Relaxed structures: Ag6InBi

In Ag6InBi, every In atom was replaced by Al or Sn. Each began in the structure of Ag6InBi, and the atoms and the lattice relaxed within its symmetry.

Ag6AlBi (Pmm2), held on the lattice of Ag6InBi, relaxed in PBE:
{"group": "Pmm2", "cell": {"a": 4.888, "b": 6.2, "c": 5.292}, "sites": [["Ag", "1b", 0, 0.5, 0.3047], ["Ag", "1c", 0.5, 0, 0.6506], ["Ag", "2g", 0, 0.2298, 0.8457], ["Ag", "2h", 0.5, 0.2314, 0.1698], ["Al", "1a", 0, 0, 0.3356], ["Bi", "1d", 0.5, 0.5, 0.6783]]}
